Crystal record: LiSnGaF6 (P312)

This crystal was derived from NaSnGaF6 (P312) by replacing Na by Li.

Method
Structure relaxed by r2SCAN in our DFT code. Also run on that structure: the hybrid HSE06 (our DFT code). Relaxed separately: PBEsol (our DFT code).

Computing times, on virtual CPUs of a shared AMD EPYC server
Method | k-points | One run
r2SCAN (our DFT code) | 6×6×5 | 28 s on 1 CPU
PBEsol (our DFT code) | 6×6×5 | 18 s on 1 CPU
LAK (VASP) | 6×6×5 | not given
mBEEF (VASP) | 6×6×5 | not given
DD-RSH-CAM (VASP) | 3×3×3 | not given
HSE06 (our DFT code) | 3×3×3 | 40 s on 1 CPU
RPA@r2SCAN (VASP) | n/a | not given
HSE06+BSE (VASP) | 5×5×5 | not given
One run is the wall time to compute the 9-atom cell from scratch, at fixed geometry with those k-points, plus any analysis of its bands, orbitals and charges, which differs between methods. One run of DD-RSH-CAM (VASP) leaves out the run for its permittivity. Semilocal runs correct the energies, forces and stresses of HSE06 (our DFT code) for a coarse k-mesh, and a single run's time leaves them out. The time of a method with +BSE in its name includes its semilocal bands and screening, but not the run whose gap it borrows. The RPA's time for a cell covers about twenty starts of its program, on the primitive cell and several k-meshes, which count as one run.

The HSE06 k-mesh is coarse, which can put its gap about 0.05 eV off.

Structure
data_LiSnGaF6
_symmetry_space_group_name_H-M 'P312'
_symmetry_Int_Tables_number 149
_cell_length_a 5.149
_cell_length_b 5.149
_cell_length_c 5.147
_cell_angle_alpha 90
_cell_angle_beta 90
_cell_angle_gamma 120
loop_
_atom_site_label
_atom_site_fract_x
_atom_site_fract_y
_atom_site_fract_z
F1 0.043 0.3505 0.2082
Li1 0 0 0
Ga1 0.3333 0.6667 0
Sn1 0.6667 0.3333 0.5

Li has 6 F at 2.01 Å; Ga has 6 F at 1.90 Å; Sn has 6 F at 2.42 Å.

Stability
At 0 K, r2SCAN finds no imaginary vibration at the zone centre. The RPA's numerical error is about 5 meV per atom in a crystal with a clear gap and 15 in one without, or at times three times that, so it doesn't resolve smaller differences. In RPA@r2SCAN (VASP), at the r2SCAN geometry, this crystal's formation energy from the elements is −2.708 eV/atom.

Properties
Band gap (eV): r2SCAN gives 4.34, HSE06 gives 5.21, PBEsol gives 3.72
Formation energy (eV/atom): r2SCAN gives −2.788, PBEsol gives −2.598
Volume per atom (Å³): r2SCAN gives 13.13, PBEsol gives 13.18
Mean static permittivity: r2SCAN gives 21.9, PBEsol gives 17.4
Bulk modulus (GPa): PBEsol gives 63
Harmonic-mean electron mass (m_e): r2SCAN gives 0.641, HSE06 gives 0.629, PBEsol gives 0.639

In r2SCAN the gap is indirect; the valence edge is mainly Sn s and F p. The hybrid DD-RSH-CAM in the program VASP disagrees on the band gap, giving 7.34 eV. Excitons were added by the Bethe-Salpeter equation (HSE06+BSE, in VASP), on r2SCAN bands moved rigidly to the gap of HSE06. In tests, such excitons' binding energies lay 10 to 90% above those of published calculations. The ions are held still. In a polar crystal their screening weakens the real binding, at times severalfold if it is well under 1 eV. The equation's k-mesh and limited bands can put its refractive index 5% off, or 10% near the absorption edge. HSE06's gap is often 1 to 3 eV too narrow in a wide-gap crystal, and about 1 eV in a thin film, which puts the excitons too low by as much, and an index up to 15% too high. In HSE06+BSE, the lowest direct exciton's binding energy is 1.10 eV, the lowest bright exciton's energy is 4.30 eV and the mean refractive index at 589 nm is 1.80. The binding energy counts from the smallest direct gap, and that exciton is bright.